Hexagonal ZrWB4 from first principles

ZrWB4 was modelled from NbWB4 (P-6m2; itself made from WB2 by substitution) by replacing Nb by Zr.

How was it computed?
The geometry is from PBE (GPAW, 550 eV cutoff) under symmetry constraints. Values from the machine-learned potential PET-OMat-S follow a separate relaxation.

Computing times, on virtual CPUs of a shared server
Method | k-points | One run
PBE (GPAW) | 11×11×2 | 2.4 min on 2 CPUs
SCAN (VASP) | 11×11×2 | not given
PET-OMat-S | n/a | under 1 s on 1 CPU
One run is the wall time to compute the 12-atom cell from scratch, at fixed geometry with those k-points, plus any analysis of its bands, orbitals and charges, which differs between methods.

The density of states is a broadened average over interpolated bands, and can be 20% or more from the value at the Fermi level itself.

Where are the atoms?
The crystal is hexagonal (P-6m2). Its primitive cell in POSCAR format:
ZrWB4
1.0
3.064 0 0
-1.532 2.6535 0
0 0 14.9038
B Zr W
8 2 2
Direct
0 0 0.2841
0.3333 0.6667 0.246
0.6667 0.3333 0
0 0 0.7159
0.3333 0.6667 0
0.3333 0.6667 0.754
0 0 0.5
0.6667 0.3333 0.5
0 0 0.8803
0 0 0.1197
0.3333 0.6667 0.3916
0.3333 0.6667 0.6084

What does the calculation predict?
Formation energy (eV/atom): PBE gives −0.501, PET-OMat-S gives −0.472
Volume per atom (Å³): PBE gives 10.10, PET-OMat-S gives 10.11
Bulk modulus (GPa): PET-OMat-S gives 253
Density of states within 0.4 eV of E_F (states/eV per atom): PBE gives 0.19

It has no band gap in PBE, and the states at the Fermi level are mainly W d and Zr d.

What is known of its stability?
At 0 K, PET-OMat-S finds no imaginary vibration in a supercell of 48 atoms.